Relaxed structures: TiPdZnAl

One point defect at a time was put into TiPdZnAl: Al vacancy; Pd-on-Zn antisite; Ti-on-Pd antisite. The perfect cell has 32 atoms. Its lattice was held, and the atoms relaxed.

TiPdZnAl (F-43m), relaxed in LDA (VASP):
{"group": "F-43m", "cell": {"a": 6.108}, "sites": [["Al", "4b", 0, 0, 0.5], ["Pd", "4d", 0.25, 0.25, 0.75], ["Ti", "4a", 0, 0, 0], ["Zn", "4c", 0.25, 0.25, 0.25]]}

A neutral Al vacancy in TiPdZnAl (F-43m), 32-atom cell, relaxed in r2SCAN (our DFT code):
{"group": "F-43m", "cell": {"a": 12.382}, "sites": [["Al", "4c", 0.25, 0.25, 0.25], ["Al", "24f", 0, 0, 0.2448], ["Pd", "16e", 0.1227, 0.1227, 0.1227], ["Pd", "16e", 0.1263, 0.1263, 0.6263], ["Ti", "4a", 0, 0, 0], ["Ti", "4b", 0, 0, 0.5], ["Ti", "24g", 0.0103, 0.25, 0.25], ["Zn", "16e", 0.1212, 0.1212, 0.3788], ["Zn", "16e", 0.1592, 0.1592, 0.8408]]}

A neutral Al vacancy in TiPdZnAl (F-43m), 32-atom cell, relaxed in PBEsol (our DFT code):
{"group": "F-43m", "cell": {"a": 12.324}, "sites": [["Al", "4c", 0.25, 0.25, 0.25], ["Al", "24f", 0, 0, 0.2438], ["Pd", "16e", 0.1232, 0.1232, 0.1232], ["Pd", "16e", 0.1259, 0.1259, 0.6259], ["Ti", "4a", 0, 0, 0], ["Ti", "4b", 0, 0, 0.5], ["Ti", "24g", 0.01, 0.25, 0.25], ["Zn", "16e", 0.1211, 0.1211, 0.3789], ["Zn", "16e", 0.161, 0.161, 0.839]]}

A neutral Al vacancy in TiPdZnAl (F-43m), 32-atom cell, relaxed in r2SCAN+SOC (our DFT code):
{"group": "F-43m", "cell": {"a": 12.382}, "sites": [["Al", "4c", 0.25, 0.25, 0.25], ["Al", "24f", 0, 0, 0.2448], ["Pd", "16e", 0.1226, 0.1226, 0.1226], ["Pd", "16e", 0.1263, 0.1263, 0.6263], ["Ti", "4a", 0, 0, 0], ["Ti", "4b", 0, 0, 0.5], ["Ti", "24g", 0.0103, 0.25, 0.25], ["Zn", "16e", 0.1212, 0.1212, 0.3788], ["Zn", "16e", 0.1592, 0.1592, 0.8408]]}

A neutral Pd-on-Zn antisite in TiPdZnAl (F-43m), 32-atom cell, relaxed in r2SCAN (our DFT code):
{"group": "F-43m", "cell": {"a": 12.382}, "sites": [["Al", "16e", 0.1235, 0.1235, 0.8765], ["Al", "16e", 0.1251, 0.1251, 0.3749], ["Pd", "4a", 0, 0, 0], ["Pd", "4c", 0.25, 0.25, 0.25], ["Pd", "4d", 0.25, 0.25, 0.75], ["Pd", "24f", 0, 0, 0.2533], ["Ti", "16e", 0.1252, 0.1252, 0.6252], ["Ti", "16e", 0.1255, 0.1255, 0.1255], ["Zn", "4b", 0, 0, 0.5], ["Zn", "24g", 0.0008, 0.25, 0.75]]}

A neutral Pd-on-Zn antisite in TiPdZnAl (F-43m), 32-atom cell, relaxed in PBEsol (our DFT code):
{"group": "F-43m", "cell": {"a": 12.324}, "sites": [["Al", "16e", 0.1234, 0.1234, 0.8766], ["Al", "16e", 0.1251, 0.1251, 0.3749], ["Pd", "4a", 0, 0, 0], ["Pd", "4c", 0.25, 0.25, 0.25], ["Pd", "4d", 0.25, 0.25, 0.75], ["Pd", "24f", 0, 0, 0.2525], ["Ti", "16e", 0.1251, 0.1251, 0.6251], ["Ti", "16e", 0.1257, 0.1257, 0.1257], ["Zn", "4b", 0, 0, 0.5], ["Zn", "24g", 0.0009, 0.25, 0.75]]}

A neutral Pd-on-Zn antisite in TiPdZnAl (F-43m), 32-atom cell, relaxed in r2SCAN+SOC (our DFT code):
{"group": "F-43m", "cell": {"a": 12.382}, "sites": [["Al", "16e", 0.1235, 0.1235, 0.8765], ["Al", "16e", 0.1251, 0.1251, 0.3749], ["Pd", "4a", 0, 0, 0], ["Pd", "4c", 0.25, 0.25, 0.25], ["Pd", "4d", 0.25, 0.25, 0.75], ["Pd", "24f", 0, 0, 0.2534], ["Ti", "16e", 0.1252, 0.1252, 0.6252], ["Ti", "16e", 0.1255, 0.1255, 0.1255], ["Zn", "4b", 0, 0, 0.5], ["Zn", "24g", 0.0007, 0.25, 0.75]]}

A neutral Ti-on-Pd antisite in TiPdZnAl (F-43m), 32-atom cell, relaxed in r2SCAN (our DFT code):
{"group": "F-43m", "cell": {"a": 12.382}, "sites": [["Al", "16e", 0.1244, 0.1244, 0.8756], ["Al", "16e", 0.1256, 0.1256, 0.3744], ["Pd", "4c", 0.25, 0.25, 0.25], ["Pd", "24f", 0, 0, 0.2463], ["Ti", "4d", 0.25, 0.25, 0.75], ["Ti", "16e", 0.1229, 0.1229, 0.6229], ["Ti", "16e", 0.1259, 0.1259, 0.1259], ["Zn", "4a", 0, 0, 0], ["Zn", "4b", 0, 0, 0.5], ["Zn", "24g", 0.0068, 0.25, 0.75]]}

A neutral Ti-on-Pd antisite in TiPdZnAl (F-43m), 32-atom cell, relaxed in PBEsol (our DFT code):
{"group": "F-43m", "cell": {"a": 12.324}, "sites": [["Al", "16e", 0.1243, 0.1243, 0.8757], ["Al", "16e", 0.1254, 0.1254, 0.3746], ["Pd", "4c", 0.25, 0.25, 0.25], ["Pd", "24f", 0, 0, 0.2465], ["Ti", "4d", 0.25, 0.25, 0.75], ["Ti", "16e", 0.1233, 0.1233, 0.6233], ["Ti", "16e", 0.126, 0.126, 0.126], ["Zn", "4a", 0, 0, 0], ["Zn", "4b", 0, 0, 0.5], ["Zn", "24g", 0.0066, 0.25, 0.75]]}

A neutral Ti-on-Pd antisite in TiPdZnAl (F-43m), 32-atom cell, relaxed in LDA (VASP):
{"group": "F-43m", "cell": {"a": 12.215}, "sites": [["Al", "16e", 0.1243, 0.1243, 0.8757], ["Al", "16e", 0.1254, 0.1254, 0.3746], ["Pd", "4c", 0.25, 0.25, 0.25], ["Pd", "24f", 0, 0, 0.2466], ["Ti", "4d", 0.25, 0.25, 0.75], ["Ti", "16e", 0.1236, 0.1236, 0.6236], ["Ti", "16e", 0.1259, 0.1259, 0.1259], ["Zn", "4a", 0, 0, 0], ["Zn", "4b", 0, 0, 0.5], ["Zn", "24g", 0.0065, 0.25, 0.75]]}

A neutral Ti-on-Pd antisite in TiPdZnAl (F-43m), 32-atom cell, relaxed in r2SCAN+SOC (our DFT code):
{"group": "F-43m", "cell": {"a": 12.382}, "sites": [["Al", "16e", 0.1245, 0.1245, 0.8755], ["Al", "16e", 0.1256, 0.1256, 0.3744], ["Pd", "4c", 0.25, 0.25, 0.25], ["Pd", "24f", 0, 0, 0.2462], ["Ti", "4d", 0.25, 0.25, 0.75], ["Ti", "16e", 0.1229, 0.1229, 0.6229], ["Ti", "16e", 0.1259, 0.1259, 0.1259], ["Zn", "4a", 0, 0, 0], ["Zn", "4b", 0, 0, 0.5], ["Zn", "24g", 0.0068, 0.25, 0.75]]}
